Relaxed structures: Be2Zn3S3Te2

Shear strain was applied to Be2Zn3S3Te2 between [0001] and [1-100]. The strain is the decrease of the right angle between them, in hundredths of a radian. Indices refer to the conventional cell of the ordered crystal (R3m). Only the atoms relaxed in the strained cells.

Be2Zn3S3Te2 (R3m), +1.8% shear strain between [0001] and [1-100], relaxed in HSE06:
{"group": "Cm", "cell": {"a": 6.736, "b": 3.889, "c": 16.196, "beta": 96.94}, "sites": [["Be", "2a", 0.0011, 0, 0.0008], ["Be", "2a", 0.3665, 0.5, 0.5954], ["S", "2a", 0.0211, 0.5, 0.5601], ["S", "2a", 0.041, 0, 0.1298], ["S", "2a", 0.3219, 0, 0.9642], ["Te", "2a", 0.2828, 0.5, 0.3409], ["Te", "2a", 0.4161, 0.5, 0.7457], ["Zn", "2a", 0.222, 0.5, 0.1774], ["Zn", "2a", 0.2719, 0, 0.82], ["Zn", "2a", 0.4721, 0, 0.4157]]}

Be2Zn3S3Te2 (R3m), +1.8% shear strain between [0001] and [1-100], relaxed in PBEsol:
{"group": "Cm", "cell": {"a": 6.674, "b": 3.853, "c": 16.031, "beta": 96.94}, "sites": [["Be", "2a", 0.0008, 0, 0.0002], ["Be", "2a", 0.3659, 0.5, 0.5943], ["S", "2a", 0.0212, 0.5, 0.5599], ["S", "2a", 0.0411, 0, 0.1306], ["S", "2a", 0.3223, 0, 0.9644], ["Te", "2a", 0.2829, 0.5, 0.3409], ["Te", "2a", 0.4163, 0.5, 0.7459], ["Zn", "2a", 0.2219, 0.5, 0.1775], ["Zn", "2a", 0.2722, 0, 0.8205], ["Zn", "2a", 0.4722, 0, 0.4158]]}

Be2Zn3S3Te2 (R3m), +1.8% shear strain between [0001] and [1-100], relaxed in r2SCAN:
{"group": "Cm", "cell": {"a": 6.732, "b": 3.887, "c": 16.136, "beta": 96.96}, "sites": [["Be", "2a", 0.0013, 0, 0.0009], ["Be", "2a", 0.3664, 0.5, 0.595], ["S", "2a", 0.0207, 0.5, 0.5592], ["S", "2a", 0.0414, 0, 0.1308], ["S", "2a", 0.322, 0, 0.9639], ["Te", "2a", 0.2826, 0.5, 0.3411], ["Te", "2a", 0.4164, 0.5, 0.7464], ["Zn", "2a", 0.2223, 0.5, 0.1777], ["Zn", "2a", 0.272, 0, 0.82], ["Zn", "2a", 0.4716, 0, 0.415]]}

Be2Zn3S3Te2 (R3m), +3.6% shear strain between [0001] and [1-100], relaxed in HSE06:
{"group": "Cm", "cell": {"a": 6.737, "b": 3.889, "c": 16.158, "beta": 95.92}, "sites": [["Be", "2a", 0.0023, 0, 0.0008], ["Be", "2a", 0.3678, 0.5, 0.5954], ["S", "2a", 0.0219, 0.5, 0.5601], ["S", "2a", 0.0389, 0, 0.1298], ["S", "2a", 0.3229, 0, 0.9642], ["Te", "2a", 0.2848, 0.5, 0.3408], ["Te", "2a", 0.4172, 0.5, 0.7457], ["Zn", "2a", 0.2184, 0.5, 0.1775], ["Zn", "2a", 0.2708, 0, 0.8201], ["Zn", "2a", 0.4718, 0, 0.4157]]}

Be2Zn3S3Te2 (R3m), +3.6% shear strain between [0001] and [1-100], relaxed in PBEsol:
{"group": "Cm", "cell": {"a": 6.675, "b": 3.853, "c": 15.993, "beta": 95.93}, "sites": [["Be", "2a", 0.0017, 0, 0.0002], ["Be", "2a", 0.3667, 0.5, 0.5943], ["S", "2a", 0.0219, 0.5, 0.5599], ["S", "2a", 0.0389, 0, 0.1306], ["S", "2a", 0.3234, 0, 0.9644], ["Te", "2a", 0.2852, 0.5, 0.3408], ["Te", "2a", 0.4175, 0.5, 0.7459], ["Zn", "2a", 0.2181, 0.5, 0.1776], ["Zn", "2a", 0.271, 0, 0.8206], ["Zn", "2a", 0.4722, 0, 0.4158]]}

Be2Zn3S3Te2 (R3m), +3.6% shear strain between [0001] and [1-100], relaxed in r2SCAN:
{"group": "Cm", "cell": {"a": 6.733, "b": 3.887, "c": 16.098, "beta": 95.95}, "sites": [["Be", "2a", 0.0026, 0, 0.0009], ["Be", "2a", 0.3676, 0.5, 0.595], ["S", "2a", 0.0214, 0.5, 0.5591], ["S", "2a", 0.0396, 0, 0.1308], ["S", "2a", 0.323, 0, 0.9639], ["Te", "2a", 0.2843, 0.5, 0.341], ["Te", "2a", 0.4174, 0.5, 0.7464], ["Zn", "2a", 0.2189, 0.5, 0.1778], ["Zn", "2a", 0.2707, 0, 0.82], ["Zn", "2a", 0.4711, 0, 0.415]]}

Be2Zn3S3Te2 (R3m), +5.4% shear strain between [0001] and [1-100], relaxed in HSE06:
{"group": "Cm", "cell": {"a": 6.739, "b": 3.889, "c": 16.121, "beta": 94.9}, "sites": [["Be", "2a", 0.0037, 0, 0.0008], ["Be", "2a", 0.369, 0.5, 0.5954], ["S", "2a", 0.0221, 0.5, 0.56], ["S", "2a", 0.0371, 0, 0.1299], ["S", "2a", 0.3242, 0, 0.9642], ["Te", "2a", 0.2864, 0.5, 0.3407], ["Te", "2a", 0.4183, 0.5, 0.7457], ["Zn", "2a", 0.2151, 0.5, 0.1775], ["Zn", "2a", 0.2698, 0, 0.8201], ["Zn", "2a", 0.471, 0, 0.4157]]}

Be2Zn3S3Te2 (R3m), +5.4% shear strain between [0001] and [1-100], relaxed in PBEsol:
{"group": "Cm", "cell": {"a": 6.676, "b": 3.853, "c": 15.957, "beta": 94.91}, "sites": [["Be", "2a", 0.003, 0, 0.0001], ["Be", "2a", 0.3673, 0.5, 0.5943], ["S", "2a", 0.0221, 0.5, 0.5599], ["S", "2a", 0.037, 0, 0.1306], ["S", "2a", 0.3251, 0, 0.9644], ["Te", "2a", 0.2871, 0.5, 0.3407], ["Te", "2a", 0.4188, 0.5, 0.7459], ["Zn", "2a", 0.2146, 0.5, 0.1776], ["Zn", "2a", 0.27, 0, 0.8207], ["Zn", "2a", 0.4716, 0, 0.4157]]}

Be2Zn3S3Te2 (R3m), +5.4% shear strain between [0001] and [1-100], relaxed in r2SCAN:
{"group": "Cm", "cell": {"a": 6.734, "b": 3.887, "c": 16.061, "beta": 94.93}, "sites": [["Be", "2a", 0.0041, 0, 0.0009], ["Be", "2a", 0.3686, 0.5, 0.595], ["S", "2a", 0.0214, 0.5, 0.5591], ["S", "2a", 0.0379, 0, 0.1308], ["S", "2a", 0.3246, 0, 0.9639], ["Te", "2a", 0.2857, 0.5, 0.3409], ["Te", "2a", 0.4186, 0.5, 0.7465], ["Zn", "2a", 0.2158, 0.5, 0.1778], ["Zn", "2a", 0.2698, 0, 0.8201], ["Zn", "2a", 0.4701, 0, 0.415]]}
